Computed properties of VNb (Fd-3m)

This crystal was built from TaNb (Fd-3m) by replacing Ta by V.

How was it computed?
The geometry is from PBEsol (our DFT code, 420 eV cutoff) under symmetry constraints. Values from the machine-learned potential MACE-MPA-0 and r2SCAN (GPAW) follow a separate relaxation.

Computing times, on virtual CPUs of a shared Intel Xeon server
Method | k-points | One run
PBEsol (our DFT code) | 9×9×9 | 23 s on 1 CPU
r2SCAN (GPAW) | 9×9×9 | not given
HSE06 (our DFT code) | 7×7×7 | 95 s on 2 CPUs
G0W0@PBE (VASP) | 8×8×8 | not given
RPA@r2SCAN (VASP) | n/a | not given
MACE-MPA-0 | n/a | under 1 s on 1 CPU
One run is the wall time to compute the 4-atom cell from scratch, at fixed geometry with those k-points, plus any analysis of its bands, orbitals and charges, which differs between methods. G0W0@PBE (VASP) takes its exchange and screening from every second k-point along each axis. The RPA's time for a cell covers about twenty starts of its program, on the primitive cell and several k-meshes, which count as one run.

PBEsol: This metal's shear constants change too much with the k-mesh or smearing to give. The density of states is a broadened average over interpolated bands, and can be 20% or more from the value at the Fermi level itself. A review of the runs doubts the density of states, formation energy and volume per atom from HSE06 (our DFT code), as a missing or small moment may come from starting with too little spin, or none.

Where are the atoms?
The crystal is cubic (Fd-3m). Its primitive cell in JSON:
{"lattice_angstrom": [[0.0, 3.1272, 3.1272], [3.1272, 0.0, 3.1272], [3.1272, 3.1272, 0.0]], "species": ["Nb", "Nb", "V", "V"], "fractional": [[0.0, 0.0, 0.0], [0.25, 0.25, 0.25], [0.75, 0.75, 0.75], [0.5, 0.5, 0.5]]}

What is known of its stability?
At 0 K, PBEsol finds no imaginary vibration at the zone centre, though the hybrid HSE06 in our DFT code finds it unstable against strain. In PBEsol it is unstable against its elements. The RPA's numerical error is about 5 meV per atom in a crystal with a clear gap and 15 in one without, or at times three times that, so it doesn't resolve smaller differences. In RPA@r2SCAN (VASP), at the PBEsol geometry and so with some strain energy, this crystal's formation energy from the elements is 0.062 eV/atom.

What does the calculation predict?
Property | Method and value
Formation energy (eV/atom) | PBEsol gives 0.074, MACE-MPA-0 gives 0.101, r2SCAN gives 0.073
Volume per atom (Å³) | PBEsol gives 15.29, MACE-MPA-0 gives 16.01, r2SCAN gives 15.78
Bulk modulus (GPa) | PBEsol gives 184, r2SCAN gives 179
Density of states at E_F (states/eV per atom) | PBEsol gives 1.57, r2SCAN gives 1.56

It has no band gap in PBEsol, and the states at the Fermi level are mainly V d and Nb d. It has none in HSE06 either.

What has been measured?
The measured bulk modulus is 153.8 GPa at 295 K (Feng et al., 2022; on samples of about this composition whose sites are disordered), while PBEsol gives 184 GPa.